Hexagonal Sr3Hg3As2P from first principles

This crystal was modelled from CaHgP (P-62m; itself made from CaAgP by substitution) by replacing 66.7% of the P by As in an ordered pattern, then replacing Ca by Sr.

The geometry is from PBE (VASP, 450 eV cutoff) under symmetry constraints. Values from the machine-learned potential PET-OMat-S follow a separate relaxation.

Computing times, on virtual CPUs of a shared server
Method | k-points | One run
PBE (VASP) | 5×5×7 | 2.7 min on 1 CPU
r2SCAN (VASP) | 5×5×7 | 4.4 min on 2 CPUs
PET-OMat-S | n/a | under 1 s on 1 CPU
One run is the wall time to compute the 9-atom cell from scratch, at fixed geometry with those k-points, plus any analysis of its bands, orbitals and charges, which differs between methods.

The density of states is a broadened average over interpolated bands, and can be 20% or more from the value at the Fermi level itself. The formation energy's elemental references include orthorhombic P.

The crystal is hexagonal (P-6). Its primitive cell in fractional coordinates:
a, b, c = 7.945, 7.945, 4.424 Å; α, β, γ = 90°, 90°, 120°
As 0 0 0.5
As 0.3333 0.6667 0
P 0.6667 0.3333 0
Sr 0.5962 0.006 0.5
Sr 0.4098 0.4038 0.5
Sr 0.994 0.5902 0.5
Hg 0.2554 0.0016 0
Hg 0.7462 0.7446 0
Hg 0.9984 0.2538 0

At 0 K, PET-OMat-S finds it unstable, with imaginary vibration at the zone centre (down to 72i cm⁻¹).

Property | PBE | PET-OMat-S
Formation energy (eV/atom) | −0.645 | −0.647
Volume per atom (Å³) | 26.87 | 26.60
Density of states at E_F (states/eV per atom) | 0.38 | n/a

It has no band gap in PBE.